RuCoIr2 (P4/mmm)

This crystal was built from RuCoAl2 (P4/mmm; itself made from RuAl by substitution) by replacing Al by Ir.

VASP relaxed the cell in PBEsol, with PBE PAW potentials (Co, Ru_pv, Ir), a 500 eV cutoff, Gaussian smearing of 0.1 eV. A copy was also relaxed with the machine-learned potential MACE-MPA-0.

Computing times, on virtual CPUs of a shared server
Method | k-points | One run
PBEsol (VASP) | 13×13×6 | 3.5 min on 1 CPU
r2SCAN (VASP) | 13×13×6 | 2.6 min on 6 CPUs
MACE-MPA-0 | n/a | under 1 s on 1 CPU
One run is the wall time to compute the 4-atom cell from scratch, at fixed geometry with those k-points, plus any analysis of its bands, orbitals and charges, which differs between methods.

The cell's proportions changed by 38% as it relaxed. The plasma energy is the unscreened one, from the bands' slopes on the Fermi surface, which was sampled on a fine grid of its own, and not on the k-mesh. It is not the plasmon's energy, which is shifted by transitions between bands. Among metals that have been measured, Drude fits to optical data mostly come within 10% of such values for simple and noble metals. They are up to about 40% lower for transition metals and their compounds, and lower still for strongly correlated ones. The mean over directions is a root mean square. Spin-orbit coupling can matter with Ir: in tests on metals with 5d elements, it lowered the plasma energy by 5% typically and 17% at most. Bulk RuCoIr2 was computed with parallel spins. At its relaxed geometry under PBEsol, the lower of two antiparallel starts ends within 15 meV per magnetic atom, so the true order is left open.

Tetragonal, P4/mmm (No. 123), with a = 2.667 Å, c = 7.303 Å
Ir 2g (0, 0, 0.259)
Co 1d (1/2, 1/2, 1/2)
Ru 1c (1/2, 1/2, 0)

Method | Formation energy (eV/atom) | Spin moment per atom (μB) | Volume per atom (Å³) | Drude plasma energy (mean over directions), in eV
PBEsol | 0.001 | 0.31 | 12.99 | 8.08
MACE-MPA-0 | 0.012 | n/a | 13.61 | n/a

It has no band gap in PBEsol, and the states at the Fermi level are mainly Co d, Ir d and Ru d. With 17×17×9 k-points in place of 13×13×6, PBEsol gives a spin moment per atom of 0.36 μB. r2SCAN in the program VASP disagrees on the spin moment per atom, giving 0.51 μB.

At 0 K, PBEsol finds no imaginary vibration at the zone centre.